Ti2CoAl3 (P4mm)

The starting structure is that of Al (Fm-3m), with 1/6 of the Al replaced by Co and 1/3 of the Al replaced by Ti in one ordered arrangement.

The geometry is from PBEsol (GPAW, 650 eV cutoff) under symmetry constraints. Values from the machine-learned potential MACE-MPA-0 follow a separate relaxation.

Computing times, on virtual CPUs of a shared server
Method | k-points | One run
PBEsol (GPAW) | 13×13×4 | 2.2 min on 4 CPUs
r2SCAN (VASP) | 13×13×4 | not given
MACE-MPA-0 | n/a | under 1 s on 1 CPU
One run is the wall time to compute the 6-atom cell from scratch, at fixed geometry with those k-points, plus any analysis of its bands, orbitals and charges, which differs between methods.

The density of states is a broadened average over interpolated bands, and can be 20% or more from the value at the Fermi level itself. The properties listed below are for a state with no moment on Co.

Tetragonal, P4mm (No. 99), with a = 2.896 Å, c = 10.341 Å
Al 1b (1/2, 1/2, 0.1275), 1a (0, 0, 0.6902), 1b (1/2, 1/2, 0.8659)
Ti 1a (0, 0, 0.3150), 1b (1/2, 1/2, 0.5133)
Co 1a (0, 0, 0.9882)

At 0 K, PBEsol in the program VASP finds no imaginary vibration at the zone centre.

Property | PBEsol | MACE-MPA-0
Formation energy (eV/atom) | −0.321 | −0.328
Volume per atom (Å³) | 14.45 | 14.81
Bulk modulus (GPa) | n/a | 133
Density of states at E_F (states/eV per atom) | 0.81 | n/a
Shear modulus (GPa) | n/a | 53
Debye temperature from elasticity (K) | n/a | 473
Highest phonon at Γ (cm⁻¹) | n/a | 373

It has no band gap in PBEsol, and the states at the Fermi level are mainly Ti d and Co d. The force field EAM has no result, as it relaxes the parent to another structure.